Relaxed structures: Ti4Si3Ge

In Ti4Si3Ge, every Ti atom was replaced by Hf or Ta. Each began in the structure of Ti4Si3Ge, and the atoms and the lattice relaxed within its symmetry.

Hf4Si3Ge (P2/m), held on the lattice of Ti4Si3Ge, relaxed in PBEsol:
{"group": "P2/m", "cell": {"a": 4.281, "b": 3.614, "c": 7.539, "beta": 93.84}, "sites": [["Ge", "1f", 0, 0.5, 0.5], ["Hf", "2m", 0.0008, 0, 0.245], ["Hf", "2n", 0.4996, 0.5, 0.752], ["Si", "1b", 0, 0.5, 0], ["Si", "1d", 0.5, 0, 0], ["Si", "1g", 0.5, 0, 0.5]]}
